Relaxed structures from a DFT study of Ge on Te's site in MoTe2 (P63/mmc)

They can include metastable forms and reference structures, such as a clean host or a free molecule. Learned potentials proposed many of the starting structures, and made any amorphous part.

A periodic cell (GeMo18Te35, charge -2), relaxed in r2SCAN+rVV10:
54
Lattice="10.6266 0 0 5.3133 9.2029 0 0 0 14.1809" pbc="T T T"
Te 1.77 1.023 1.762
Te 5.318 1.022 1.761
Te 8.864 1.025 1.761
Te 3.542 4.087 1.76
Te 7.092 4.084 1.76
Te 10.63 4.085 1.76
Te 5.316 7.162 1.759
Te 8.854 7.154 1.763
Te 12.403 7.156 1.76
Mo 5.313 5.109 3.547
Mo 3.541 2.035 3.558
Mo 7.086 2.034 3.558
Mo 10.625 2.041 3.564
Mo 8.858 5.102 3.558
Mo 12.393 5.106 3.557
Mo 7.08 8.18 3.559
Mo 10.626 8.173 3.554
Mo 14.166 8.18 3.557
Te 3.55 4.089 5.348
Te 7.084 4.088 5.349
Te 1.769 1.027 5.372
Te 5.318 1.015 5.356
Te 8.866 1.025 5.375
Te 10.632 4.08 5.369
Te 5.314 7.154 5.35
Te 8.861 7.156 5.351
Te 12.4 7.158 5.354
Te 3.497 2.04 8.826
Te 7.132 2.042 8.824
Te 5.31 5.108 8.815
Te 8.873 5.069 8.834
Te 12.372 5.068 8.831
Te 7.058 8.214 8.836
Te 10.627 8.178 8.825
Te 14.192 8.215 8.826
Ge 10.617 2.035 8.902
Mo 5.322 1.03 10.607
Mo 1.729 1.052 10.632
Mo 8.91 1.051 10.629
Mo 10.627 4.039 10.632
Mo 3.559 4.095 10.608
Mo 7.074 4.097 10.611
Mo 5.315 7.142 10.613
Mo 8.858 7.156 10.608
Mo 12.408 7.159 10.608
Te 3.54 2.04 12.392
Te 7.087 2.043 12.396
Te 5.308 5.104 12.412
Te 8.849 5.103 12.395
Te 12.398 5.105 12.391
Te 7.077 8.178 12.392
Te 10.627 8.178 12.389
Te 14.171 8.178 12.398
Te 10.627 2.043 12.453

A periodic cell (GeMo18Te35), relaxed in r2SCAN+rVV10:
54
Lattice="10.6266 0 0 5.3133 9.2029 0 0 0 14.1809" pbc="T T T"
Te 1.777 1.019 1.739
Te 5.316 1.021 1.744
Te 8.856 1.021 1.74
Te 7.082 4.092 1.75
Te 10.628 4.095 1.739
Te 5.315 7.154 1.749
Te 8.858 7.159 1.749
Te 12.398 7.159 1.745
Te 3.546 4.092 1.75
Mo 3.539 2.038 3.539
Mo 7.082 2.038 3.538
Mo 10.625 2.042 3.521
Mo 5.309 5.107 3.547
Mo 8.854 5.104 3.54
Mo 12.392 5.108 3.539
Mo 7.078 8.177 3.539
Mo 10.625 8.177 3.538
Mo 14.166 8.176 3.539
Te 1.763 1.027 5.325
Te 5.316 1.02 5.332
Te 8.869 1.028 5.324
Te 3.541 4.088 5.334
Te 7.088 4.086 5.334
Te 10.629 4.08 5.328
Te 5.314 7.159 5.334
Te 8.86 7.159 5.329
Te 12.399 7.159 5.332
Te 3.533 2.044 8.739
Te 7.092 2.036 8.739
Te 8.85 5.106 8.73
Te 12.397 5.103 8.738
Te 7.08 8.179 8.729
Te 14.167 8.189 8.736
Te 5.322 5.117 8.916
Te 10.617 8.173 8.916
Ge 10.635 2.048 9.496
Mo 1.977 0.898 10.613
Mo 8.667 0.912 10.611
Mo 5.314 1.171 10.588
Mo 3.434 4.026 10.588
Mo 7.218 4.013 10.591
Mo 10.624 4.333 10.613
Mo 8.722 7.08 10.589
Mo 12.528 7.083 10.587
Mo 5.315 7.315 10.589
Te 10.631 2.047 12.209
Te 5.319 5.114 12.265
Te 10.618 8.172 12.257
Te 7.059 2.041 12.459
Te 3.568 2.053 12.456
Te 8.831 5.134 12.462
Te 12.422 5.129 12.457
Te 7.095 8.145 12.462
Te 14.154 8.155 12.458

A periodic cell (GeMo18Te35, charge +2), relaxed in r2SCAN+rVV10:
54
Lattice="10.6266 0 0 5.3133 9.2029 0 0 0 14.1809" pbc="T T T"
Te 1.778 1.02 1.794
Te 5.314 1.024 1.8
Te 8.853 1.022 1.789
Te 3.539 4.088 1.807
Te 7.082 4.087 1.805
Te 10.628 4.094 1.792
Te 5.31 7.157 1.804
Te 8.855 7.158 1.81
Te 12.401 7.159 1.804
Mo 3.535 2.035 3.609
Mo 7.088 2.033 3.606
Mo 10.625 2.04 3.586
Mo 5.309 5.106 3.609
Mo 8.858 5.098 3.605
Mo 12.386 5.104 3.609
Mo 7.073 8.181 3.607
Mo 10.627 8.178 3.603
Mo 14.166 8.187 3.607
Te 1.754 1.034 5.391
Te 5.32 1.023 5.384
Te 8.878 1.034 5.396
Te 3.542 4.089 5.384
Te 7.09 4.085 5.382
Te 10.63 4.064 5.394
Te 5.314 7.16 5.384
Te 8.859 7.156 5.375
Te 12.404 7.159 5.383
Te 8.855 5.108 8.69
Te 7.08 8.179 8.688
Te 3.481 2.009 8.772
Te 7.141 2.068 8.787
Te 5.33 5.126 8.779
Te 12.34 5.077 8.771
Te 10.616 8.171 8.757
Te 14.211 8.209 8.783
Ge 10.65 2.062 8.883
Mo 1.663 0.948 10.545
Mo 5.319 1.028 10.533
Mo 10.519 4.037 10.548
Mo 3.528 4.083 10.53
Mo 7.168 4.138 10.545
Mo 8.827 7.142 10.54
Mo 5.392 7.216 10.548
Mo 12.405 7.16 10.536
Mo 8.981 1.081 10.556
Te 3.509 2.022 12.318
Te 7.107 2.05 12.324
Te 5.325 5.119 12.322
Te 12.367 5.094 12.324
Te 10.625 8.178 12.332
Te 14.183 8.189 12.329
Te 10.628 2.041 12.43
Te 8.854 5.122 12.411
Te 7.095 8.17 12.411

A periodic cell (GeMo18Te35, charge +1, atomic moments summing to 0.9 μB), relaxed in r2SCAN+rVV10:
54
Lattice="10.6266 0 0 5.3133 9.2029 0 0 0 14.1809" pbc="T T T"
Te 1.774 1.019 1.769
Te 5.316 1.019 1.773
Te 8.857 1.02 1.771
Te 3.546 4.09 1.776
Te 7.084 4.091 1.776
Te 10.628 4.089 1.77
Te 5.316 7.155 1.775
Te 8.859 7.157 1.777
Te 12.398 7.158 1.775
Mo 3.54 2.038 3.573
Mo 7.081 2.04 3.575
Mo 10.626 2.041 3.562
Mo 5.312 5.11 3.575
Mo 8.855 5.106 3.576
Mo 12.391 5.108 3.573
Mo 7.08 8.176 3.576
Mo 10.626 8.177 3.575
Mo 14.168 8.175 3.575
Te 1.766 1.029 5.36
Te 5.314 1.021 5.361
Te 8.865 1.028 5.359
Te 3.544 4.091 5.359
Te 7.085 4.091 5.362
Te 10.629 4.083 5.363
Te 5.315 7.157 5.364
Te 8.858 7.16 5.36
Te 12.398 7.159 5.361
Te 3.524 2.048 8.712
Te 7.099 2.039 8.717
Te 8.856 5.1 8.711
Te 12.397 5.093 8.71
Te 7.075 8.186 8.71
Te 14.175 8.192 8.716
Te 5.313 5.11 8.877
Te 10.622 8.173 8.868
Ge 10.624 2.041 9.458
Mo 5.311 1.152 10.545
Mo 12.512 7.089 10.547
Mo 1.967 0.916 10.577
Mo 8.683 0.923 10.576
Mo 3.434 4.026 10.561
Mo 7.201 4.022 10.556
Mo 10.635 4.315 10.575
Mo 8.735 7.089 10.551
Mo 5.315 7.295 10.555
Te 10.633 2.05 12.194
Te 10.622 8.174 12.24
Te 5.314 5.112 12.252
Te 3.568 2.05 12.427
Te 7.059 2.042 12.42
Te 8.838 5.136 12.421
Te 12.419 5.131 12.427
Te 7.098 8.152 12.422
Te 14.154 8.158 12.418

A periodic cell (GeMo18Te35, charge -1, atomic moments summing to 0.7 μB), relaxed in r2SCAN+rVV10:
54
Lattice="10.6266 0 0 5.3133 9.2029 0 0 0 14.1809" pbc="T T T"
Te 1.785 1.027 1.742
Te 5.327 1.029 1.747
Te 8.865 1.027 1.744
Te 3.551 4.095 1.75
Te 10.638 4.1 1.743
Te 8.866 7.162 1.748
Te 12.41 7.164 1.749
Te 7.095 4.094 1.75
Te 5.322 7.163 1.75
Mo 3.548 2.044 3.545
Mo 7.096 2.044 3.547
Mo 10.635 2.048 3.533
Mo 5.319 5.114 3.545
Mo 8.866 5.112 3.545
Mo 12.402 5.114 3.546
Mo 7.091 8.186 3.544
Mo 10.635 8.182 3.543
Mo 14.176 8.187 3.547
Te 1.772 1.033 5.343
Te 5.324 1.027 5.338
Te 8.882 1.036 5.348
Te 3.551 4.093 5.338
Te 7.096 4.094 5.338
Te 10.637 4.084 5.346
Te 5.324 7.165 5.338
Te 8.866 7.163 5.337
Te 12.408 7.164 5.339
Te 3.5 2.048 8.777
Te 7.097 2.053 8.769
Te 5.303 5.118 8.762
Te 8.852 5.098 8.777
Te 12.373 5.092 8.775
Te 7.058 8.209 8.776
Te 10.613 8.185 8.775
Te 14.175 8.208 8.774
Ge 10.606 2.052 9.025
Mo 1.759 1.029 10.584
Mo 5.309 1.038 10.559
Mo 8.86 1.042 10.573
Mo 3.547 4.105 10.557
Mo 7.063 4.105 10.559
Mo 10.617 4.092 10.579
Mo 5.309 7.153 10.56
Mo 8.843 7.168 10.563
Mo 12.397 7.165 10.559
Te 10.618 8.184 12.348
Te 3.54 2.057 12.359
Te 7.069 2.058 12.36
Te 10.617 2.051 12.376
Te 5.301 5.116 12.365
Te 8.834 5.119 12.357
Te 12.396 5.119 12.357
Te 7.07 8.174 12.363
Te 14.163 8.179 12.357

A periodic cell (GeMo38Te75, charge -2), relaxed in r2SCAN+rVV10:
114
Lattice="-12.3977 -9.2029 0 -14.1688 6.1353 0 -7.0844 0 -14.1809" pbc="T T T"
Te -17.714 -8.178 -12.42
Te -26.566 -5.114 -12.425
Te -23.021 -5.116 -12.421
Te -19.484 -5.117 -12.419
Te -15.944 -5.115 -12.42
Te -28.341 -2.045 -12.421
Te -24.797 -2.045 -12.425
Te -21.254 -2.049 -12.422
Te -17.713 -2.048 -12.422
Te -14.169 -2.045 -12.424
Te -10.623 -2.041 -12.42
Te -26.567 1.024 -12.424
Te -23.024 1.024 -12.425
Te -19.482 1.024 -12.425
Te -15.941 1.021 -12.423
Te -12.394 1.023 -12.421
Te -8.852 1.025 -12.419
Te -21.253 4.095 -12.421
Te -17.712 4.092 -12.423
Mo -19.48 -7.158 -10.611
Mo -15.943 -7.158 -10.618
Mo -28.336 -4.09 -10.622
Mo -24.793 -4.09 -10.625
Mo -21.249 -4.092 -10.618
Mo -17.714 -4.092 -10.619
Mo -14.169 -4.09 -10.624
Mo -26.566 -1.021 -10.624
Mo -23.023 -1.022 -10.625
Mo -19.482 -1.022 -10.623
Mo -15.941 -1.025 -10.623
Mo -12.397 -1.023 -10.621
Mo -8.852 -1.016 -10.617
Mo -24.793 2.047 -10.623
Mo -21.252 2.047 -10.625
Mo -17.711 2.047 -10.623
Mo -14.166 2.044 -10.624
Mo -10.62 2.043 -10.617
Mo -19.48 5.118 -10.618
Te -17.716 -8.176 -8.8
Te -23.025 -5.113 -8.819
Te -19.483 -5.121 -8.801
Te -15.941 -5.112 -8.82
Te -12.398 -5.112 -8.825
Te -28.339 -2.045 -8.822
Te -24.796 -2.046 -8.825
Te -21.254 -2.046 -8.821
Te -17.715 -2.047 -8.821
Te -14.17 -2.046 -8.823
Te -10.625 -2.043 -8.82
Te -23.023 1.022 -8.824
Te -19.483 1.022 -8.824
Te -15.94 1.022 -8.825
Te -12.396 1.021 -8.819
Te -8.847 1.027 -8.799
Te -21.251 4.091 -8.82
Te -17.71 4.092 -8.819
Te -14.167 4.089 -8.825
Te -16.001 -7.156 -5.356
Te -12.415 -7.151 -5.366
Te -24.801 -4.091 -5.363
Te -21.227 -4.145 -5.356
Te -17.743 -4.141 -5.356
Te -14.168 -4.086 -5.366
Te -10.612 -4.08 -5.367
Te -23.026 -1.04 -5.368
Te -19.484 -1.048 -5.363
Te -15.939 -1.031 -5.367
Te -12.376 -1.008 -5.362
Te -8.823 -0.971 -5.356
Te -5.343 -0.972 -5.355
Te -21.252 2.043 -5.364
Te -17.722 2.049 -5.366
Te -10.569 2.045 -5.353
Te -14.162 2.054 -5.364
Te -15.964 5.126 -5.36
Ge -19.488 -7.164 -5.268
Mo -14.18 -8.17 -3.566
Mo -23.039 -5.108 -3.566
Mo -15.931 -5.106 -3.569
Mo -12.392 -5.103 -3.573
Mo -8.854 -5.125 -3.572
Mo -21.261 -2.059 -3.568
Mo -17.707 -2.053 -3.57
Mo -7.086 -2.059 -3.567
Mo -24.811 -2.043 -3.571
Mo -14.157 -2.039 -3.573
Mo -10.615 -2.042 -3.569
Mo -19.487 1.006 -3.571
Mo -15.942 1.022 -3.574
Mo -12.397 1.033 -3.566
Mo -17.725 4.087 -3.567
Mo -14.185 4.1 -3.568
Mo -19.485 -5.17 -3.539
Mo -8.806 1.052 -3.54
Mo -5.364 1.051 -3.538
Te -15.951 -7.146 -1.767
Te -12.407 -7.147 -1.774
Te -24.806 -4.087 -1.77
Te -21.257 -4.104 -1.769
Te -17.708 -4.099 -1.771
Te -14.161 -4.082 -1.774
Te -10.617 -4.086 -1.776
Te -7.083 -4.101 -1.772
Te -23.029 -1.033 -1.776
Te -19.483 -1.042 -1.777
Te -15.935 -1.025 -1.779
Te -12.383 -1.013 -1.777
Te -8.844 -1.018 -1.769
Te -5.324 -1.019 -1.77
Te -17.717 2.041 -1.778
Te -14.171 2.052 -1.776
Te -10.618 2.052 -1.768
Te -15.96 5.122 -1.773
Te -7.083 2.045 -1.707

A periodic cell (GeMo38Te75, charge +1, atomic moments summing to 0.9 μB), relaxed in r2SCAN+rVV10:
114
Lattice="-12.3977 -9.2029 0 -14.1688 6.1353 0 -7.0844 0 -14.1809" pbc="T T T"
Te -17.706 -8.181 -12.47
Te -26.568 -5.112 -12.463
Te -23.023 -5.109 -12.46
Te -19.482 -5.108 -12.47
Te -15.94 -5.113 -12.462
Te -28.338 -2.041 -12.46
Te -24.797 -2.04 -12.459
Te -21.254 -2.043 -12.465
Te -17.714 -2.047 -12.462
Te -14.168 -2.048 -12.465
Te -10.622 -2.045 -12.466
Te -26.566 1.022 -12.464
Te -23.023 1.023 -12.461
Te -19.487 1.023 -12.464
Te -15.938 1.027 -12.464
Te -12.4 1.028 -12.464
Te -8.856 1.02 -12.47
Te -21.254 4.093 -12.463
Te -17.713 4.092 -12.458
Mo -19.481 -7.158 -10.682
Mo -15.945 -7.159 -10.663
Mo -28.337 -4.089 -10.662
Mo -24.798 -4.089 -10.664
Mo -21.248 -4.089 -10.664
Mo -17.714 -4.093 -10.665
Mo -14.168 -4.091 -10.665
Mo -26.568 -1.018 -10.66
Mo -23.024 -1.022 -10.662
Mo -19.485 -1.022 -10.665
Mo -15.938 -1.022 -10.669
Mo -12.397 -1.023 -10.672
Mo -8.854 -1.018 -10.666
Mo -24.796 2.047 -10.667
Mo -21.254 2.049 -10.663
Mo -17.715 2.043 -10.665
Mo -14.168 2.049 -10.661
Mo -10.622 2.044 -10.666
Mo -19.486 5.119 -10.663
Te -17.724 -8.172 -8.869
Te -23.022 -5.112 -8.874
Te -19.48 -5.127 -8.871
Te -15.941 -5.111 -8.871
Te -12.397 -5.107 -8.869
Te -28.342 -2.043 -8.87
Te -24.796 -2.043 -8.869
Te -21.253 -2.045 -8.87
Te -17.711 -2.044 -8.875
Te -14.166 -2.043 -8.873
Te -10.626 -2.04 -8.875
Te -23.026 1.027 -8.872
Te -19.485 1.023 -8.87
Te -15.942 1.022 -8.875
Te -12.393 1.021 -8.875
Te -8.842 1.031 -8.871
Te -21.256 4.095 -8.87
Te -17.715 4.092 -8.875
Te -14.17 4.093 -8.869
Te -15.956 -7.152 -5.432
Te -12.396 -7.157 -5.437
Te -24.786 -4.091 -5.407
Te -21.25 -4.091 -5.439
Te -17.713 -4.091 -5.44
Te -14.184 -4.099 -5.399
Te -10.635 -4.093 -5.435
Te -23.027 -1.01 -5.434
Te -19.483 -1.031 -5.408
Te -15.937 -1.02 -5.439
Te -12.391 -1.016 -5.404
Te -8.863 -1.021 -5.435
Te -5.326 -1.012 -5.436
Te -17.713 2.047 -5.44
Te -14.176 2.047 -5.44
Te -10.624 2.046 -5.438
Te -21.258 2.069 -5.403
Te -15.955 5.128 -5.408
Ge -19.493 -7.15 -4.738
Mo -14.164 -8.137 -3.629
Mo -22.994 -5.125 -3.626
Mo -15.981 -5.129 -3.616
Mo -12.386 -5.127 -3.629
Mo -8.875 -5.108 -3.631
Mo -19.479 -4.937 -3.588
Mo -21.287 -2.053 -3.631
Mo -17.68 -2.052 -3.628
Mo -10.606 -2.07 -3.622
Mo -24.791 -2.025 -3.637
Mo -14.181 -2.03 -3.631
Mo -7.093 -1.998 -3.617
Mo -9.011 0.931 -3.586
Mo -5.173 0.939 -3.584
Mo -19.469 1.03 -3.638
Mo -15.944 1.025 -3.643
Mo -12.408 1.064 -3.63
Mo -17.742 4.071 -3.633
Mo -14.181 4.079 -3.641
Te -24.798 -4.089 -1.856
Te -19.481 -1.025 -1.853
Te -7.093 2.048 -1.934
Te -15.952 5.119 -1.857
Te -15.896 -7.15 -1.777
Te -12.387 -7.16 -1.823
Te -14.173 -4.091 -1.848
Te -10.635 -4.104 -1.819
Te -7.085 -4.083 -1.85
Te -21.287 -4.05 -1.784
Te -17.684 -4.045 -1.777
Te -8.88 -1.069 -1.773
Te -5.297 -1.068 -1.779
Te -23.033 -1.009 -1.827
Te -15.936 -1.004 -1.828
Te -12.397 -1.013 -1.848
Te -17.707 2.036 -1.832
Te -14.19 2.051 -1.831
Te -10.68 2.058 -1.782

A periodic cell (GeMo38Te75, charge -1, atomic moments summing to 0.7 μB), relaxed in r2SCAN+rVV10:
114
Lattice="-12.3977 -9.2029 0 -14.1688 6.1353 0 -7.0844 0 -14.1809" pbc="T T T"
Te -17.71 -8.181 -12.436
Te -26.567 -5.113 -12.441
Te -23.02 -5.113 -12.433
Te -19.482 -5.112 -12.435
Te -15.943 -5.114 -12.432
Te -28.341 -2.043 -12.436
Te -24.796 -2.044 -12.439
Te -21.253 -2.048 -12.436
Te -17.711 -2.049 -12.436
Te -14.168 -2.047 -12.437
Te -10.622 -2.042 -12.436
Te -26.568 1.025 -12.438
Te -23.024 1.024 -12.439
Te -19.483 1.022 -12.439
Te -15.939 1.022 -12.439
Te -12.393 1.024 -12.436
Te -8.855 1.023 -12.436
Te -21.253 4.093 -12.433
Te -17.713 4.09 -12.436
Mo -19.48 -7.158 -10.641
Mo -15.943 -7.159 -10.633
Mo -28.336 -4.09 -10.641
Mo -24.794 -4.09 -10.641
Mo -21.249 -4.092 -10.633
Mo -17.713 -4.092 -10.632
Mo -14.168 -4.09 -10.637
Mo -26.566 -1.021 -10.64
Mo -23.023 -1.022 -10.641
Mo -19.481 -1.022 -10.639
Mo -15.939 -1.023 -10.64
Mo -12.396 -1.023 -10.639
Mo -8.853 -1.017 -10.633
Mo -24.793 2.047 -10.64
Mo -21.252 2.045 -10.639
Mo -17.71 2.045 -10.64
Mo -14.166 2.046 -10.641
Mo -10.62 2.044 -10.633
Mo -19.48 5.117 -10.634
Te -17.719 -8.175 -8.83
Te -23.025 -5.111 -8.839
Te -19.482 -5.124 -8.83
Te -15.94 -5.113 -8.838
Te -12.396 -5.112 -8.842
Te -28.337 -2.046 -8.842
Te -24.796 -2.045 -8.844
Te -21.254 -2.043 -8.841
Te -17.712 -2.045 -8.84
Te -14.169 -2.044 -8.841
Te -10.626 -2.044 -8.84
Te -23.024 1.022 -8.842
Te -19.481 1.022 -8.842
Te -15.939 1.023 -8.844
Te -12.397 1.021 -8.841
Te -8.845 1.029 -8.83
Te -21.252 4.091 -8.839
Te -17.709 4.089 -8.84
Te -14.168 4.09 -8.844
Te -15.974 -7.155 -5.372
Te -12.404 -7.155 -5.379
Te -24.797 -4.089 -5.372
Te -21.239 -4.121 -5.371
Te -17.724 -4.118 -5.37
Te -14.166 -4.088 -5.375
Te -10.619 -4.086 -5.377
Te -23.024 -1.03 -5.378
Te -19.482 -1.037 -5.369
Te -15.938 -1.026 -5.378
Te -12.383 -1.014 -5.37
Te -8.836 -0.994 -5.368
Te -5.332 -0.993 -5.37
Te -21.251 2.043 -5.372
Te -17.717 2.047 -5.377
Te -10.592 2.048 -5.368
Te -14.165 2.05 -5.378
Te -15.955 5.121 -5.37
Ge -19.483 -7.158 -5.061
Mo -14.174 -8.167 -3.578
Mo -23.029 -5.109 -3.578
Mo -15.935 -5.11 -3.58
Mo -12.393 -5.111 -3.582
Mo -8.856 -5.118 -3.581
Mo -21.263 -2.056 -3.579
Mo -17.702 -2.053 -3.579
Mo -7.085 -2.051 -3.577
Mo -24.801 -2.041 -3.582
Mo -14.163 -2.04 -3.583
Mo -10.613 -2.048 -3.578
Mo -19.483 1.015 -3.58
Mo -15.94 1.024 -3.584
Mo -12.396 1.036 -3.578
Mo -17.726 4.086 -3.578
Mo -14.177 4.094 -3.581
Mo -19.482 -5.097 -3.549
Mo -8.869 1.015 -3.547
Mo -5.3 1.016 -3.548
Te -12.398 -7.154 -1.784
Te -15.927 -7.145 -1.766
Te -24.801 -4.087 -1.786
Te -21.266 -4.086 -1.766
Te -17.693 -4.083 -1.768
Te -14.162 -4.085 -1.786
Te -10.622 -4.092 -1.784
Te -7.082 -4.097 -1.782
Te -23.026 -1.025 -1.785
Te -19.481 -1.034 -1.789
Te -15.933 -1.02 -1.788
Te -12.387 -1.016 -1.789
Te -8.852 -1.038 -1.764
Te -5.315 -1.037 -1.767
Te -17.712 2.041 -1.785
Te -14.173 2.05 -1.785
Te -7.083 2.047 -1.771
Te -10.639 2.056 -1.765
Te -15.951 5.119 -1.789

A periodic cell (GeMo38Te75), relaxed in r2SCAN+rVV10:
114
Lattice="-12.3977 -9.2029 0 -14.1688 6.1353 0 -7.0844 0 -14.1809" pbc="T T T"
Te -17.707 -8.181 -12.461
Te -26.569 -5.116 -12.464
Te -23.021 -5.112 -12.454
Te -19.482 -5.11 -12.461
Te -15.94 -5.114 -12.452
Te -14.167 -2.051 -12.458
Te -28.34 -2.041 -12.456
Te -24.797 -2.041 -12.457
Te -21.252 -2.045 -12.459
Te -17.713 -2.05 -12.455
Te -10.622 -2.046 -12.457
Te -26.567 1.023 -12.458
Te -23.024 1.023 -12.455
Te -19.487 1.021 -12.46
Te -15.937 1.023 -12.462
Te -12.398 1.024 -12.46
Te -8.856 1.019 -12.461
Te -21.255 4.092 -12.455
Te -17.714 4.09 -12.456
Mo -19.481 -7.159 -10.672
Mo -15.943 -7.161 -10.655
Mo -28.335 -4.092 -10.665
Mo -24.799 -4.091 -10.665
Mo -21.249 -4.091 -10.657
Mo -17.714 -4.095 -10.656
Mo -14.167 -4.092 -10.658
Mo -26.568 -1.021 -10.659
Mo -23.024 -1.024 -10.661
Mo -19.484 -1.022 -10.661
Mo -15.937 -1.024 -10.665
Mo -12.398 -1.024 -10.664
Mo -8.854 -1.02 -10.656
Mo -24.796 2.044 -10.66
Mo -21.252 2.046 -10.659
Mo -17.713 2.041 -10.666
Mo -14.168 2.046 -10.662
Mo -10.623 2.042 -10.66
Mo -19.484 5.116 -10.658
Te -17.722 -8.175 -8.86
Te -23.026 -5.111 -8.868
Te -19.482 -5.127 -8.86
Te -15.94 -5.115 -8.862
Te -12.395 -5.113 -8.861
Te -28.338 -2.049 -8.864
Te -24.796 -2.047 -8.865
Te -21.253 -2.043 -8.864
Te -17.71 -2.043 -8.867
Te -14.167 -2.044 -8.864
Te -10.627 -2.044 -8.866
Te -23.023 1.022 -8.865
Te -19.481 1.022 -8.863
Te -15.94 1.022 -8.87
Te -12.397 1.021 -8.868
Te -8.845 1.03 -8.862
Te -21.252 4.091 -8.861
Te -17.709 4.088 -8.87
Te -14.17 4.092 -8.865
Te -15.931 -7.153 -5.403
Te -12.381 -7.152 -5.398
Te -24.778 -4.087 -5.365
Te -21.244 -4.082 -5.404
Te -17.698 -4.084 -5.405
Te -14.169 -4.09 -5.369
Te -10.623 -4.087 -5.399
Te -23.019 -1.009 -5.399
Te -19.474 -1.023 -5.37
Te -15.924 -1.011 -5.403
Te -12.378 -1.005 -5.37
Te -8.847 -1.012 -5.402
Te -5.306 -1.015 -5.401
Te -17.706 2.046 -5.396
Te -21.248 2.065 -5.37
Te -14.17 2.057 -5.399
Te -10.616 2.056 -5.403
Te -15.945 5.126 -5.366
Ge -19.47 -7.146 -4.709
Mo -14.149 -8.137 -3.586
Mo -22.98 -5.123 -3.584
Mo -15.963 -5.126 -3.586
Mo -12.378 -5.118 -3.593
Mo -8.862 -5.108 -3.594
Mo -19.471 -4.933 -3.556
Mo -10.592 -2.063 -3.591
Mo -24.779 -2.021 -3.591
Mo -21.28 -2.046 -3.589
Mo -17.666 -2.045 -3.592
Mo -14.168 -2.023 -3.595
Mo -7.078 -1.997 -3.585
Mo -8.993 0.948 -3.556
Mo -5.156 0.946 -3.553
Mo -19.463 1.033 -3.592
Mo -15.931 1.028 -3.596
Mo -12.399 1.072 -3.591
Mo -17.73 4.076 -3.587
Mo -14.168 4.084 -3.591
Te -7.075 2.056 -1.9
Te -12.374 -7.149 -1.783
Te -24.78 -4.086 -1.811
Te -14.163 -4.084 -1.814
Te -10.624 -4.092 -1.788
Te -7.08 -4.077 -1.81
Te -23.02 -1.002 -1.787
Te -19.472 -1.023 -1.814
Te -15.919 -1.005 -1.79
Te -12.38 -1.007 -1.817
Te -17.7 2.039 -1.787
Te -14.175 2.053 -1.788
Te -15.94 5.124 -1.81
Te -15.885 -7.143 -1.745
Te -21.269 -4.046 -1.747
Te -17.67 -4.047 -1.748
Te -8.864 -1.058 -1.747
Te -5.29 -1.057 -1.745
Te -10.662 2.058 -1.747

A periodic cell (GeMo18Te35, charge +1, net moment 1 μB), relaxed in HSE06:
54
Lattice="10.6266 0 0 5.3133 9.2029 0 0 0 14.1809" pbc="T T T"
Te 1.774 1.018 1.794
Te 5.316 1.018 1.798
Te 8.856 1.02 1.797
Te 3.546 4.089 1.801
Te 7.084 4.09 1.8
Te 10.628 4.09 1.794
Te 5.316 7.155 1.798
Te 8.859 7.157 1.801
Te 12.398 7.157 1.799
Mo 3.539 2.038 3.569
Mo 7.08 2.04 3.571
Mo 10.625 2.041 3.56
Mo 5.311 5.109 3.573
Mo 8.853 5.106 3.571
Mo 12.392 5.108 3.569
Mo 7.079 8.176 3.571
Mo 10.625 8.177 3.572
Mo 14.167 8.174 3.571
Te 1.768 1.027 5.331
Te 5.314 1.022 5.336
Te 8.863 1.027 5.33
Te 3.542 4.091 5.333
Te 7.086 4.091 5.336
Te 10.629 4.086 5.333
Te 5.315 7.158 5.338
Te 8.857 7.159 5.334
Te 12.399 7.159 5.335
Te 3.528 2.046 8.737
Te 7.097 2.038 8.74
Te 8.856 5.101 8.736
Te 12.398 5.098 8.735
Te 7.076 8.187 8.736
Te 14.173 8.193 8.738
Te 5.312 5.11 8.908
Te 10.62 8.172 8.894
Ge 10.627 2.042 9.479
Mo 5.315 1.15 10.548
Mo 12.513 7.093 10.549
Mo 1.969 0.917 10.583
Mo 8.683 0.924 10.582
Mo 3.432 4.025 10.564
Mo 7.204 4.022 10.559
Mo 10.637 4.315 10.58
Mo 8.733 7.088 10.552
Mo 5.315 7.297 10.558
Te 10.634 2.05 12.18
Te 5.314 5.112 12.226
Te 10.62 8.172 12.216
Te 7.056 2.042 12.398
Te 3.573 2.05 12.404
Te 8.837 5.138 12.397
Te 12.421 5.135 12.404
Te 7.099 8.149 12.399
Te 14.152 8.155 12.397

A periodic cell (GeMo18Te35), relaxed in HSE06:
54
Lattice="10.6266 0 0 5.3133 9.2029 0 0 0 14.1809" pbc="T T T"
Te 1.775 1.02 1.761
Te 5.314 1.02 1.765
Te 8.855 1.021 1.762
Te 3.546 4.091 1.77
Te 7.082 4.091 1.769
Te 10.628 4.093 1.76
Te 5.314 7.154 1.768
Te 8.858 7.158 1.768
Te 12.397 7.158 1.766
Mo 3.539 2.038 3.538
Mo 7.082 2.039 3.538
Mo 10.626 2.042 3.524
Mo 5.31 5.108 3.543
Mo 8.854 5.105 3.538
Mo 12.392 5.108 3.538
Mo 7.08 8.178 3.538
Mo 10.626 8.178 3.538
Mo 14.167 8.176 3.538
Te 1.763 1.027 5.305
Te 5.315 1.02 5.308
Te 8.867 1.027 5.304
Te 3.541 4.088 5.309
Te 7.087 4.087 5.31
Te 10.628 4.08 5.307
Te 5.314 7.158 5.31
Te 8.859 7.158 5.306
Te 12.398 7.158 5.308
Te 3.531 2.044 8.766
Te 7.097 2.037 8.765
Te 8.855 5.103 8.758
Te 12.395 5.102 8.764
Te 7.079 8.184 8.757
Te 14.17 8.193 8.762
Te 5.321 5.117 8.938
Te 10.619 8.173 8.935
Ge 10.632 2.047 9.513
Mo 1.969 0.904 10.614
Mo 8.673 0.916 10.611
Mo 5.315 1.17 10.587
Mo 3.429 4.023 10.589
Mo 7.218 4.013 10.592
Mo 10.626 4.322 10.613
Mo 8.722 7.08 10.589
Mo 12.529 7.084 10.587
Mo 5.315 7.315 10.591
Te 10.63 2.046 12.206
Te 5.318 5.114 12.245
Te 10.62 8.172 12.236
Te 7.062 2.042 12.434
Te 3.568 2.052 12.432
Te 8.835 5.134 12.437
Te 12.42 5.13 12.432
Te 7.096 8.149 12.437
Te 14.156 8.158 12.434
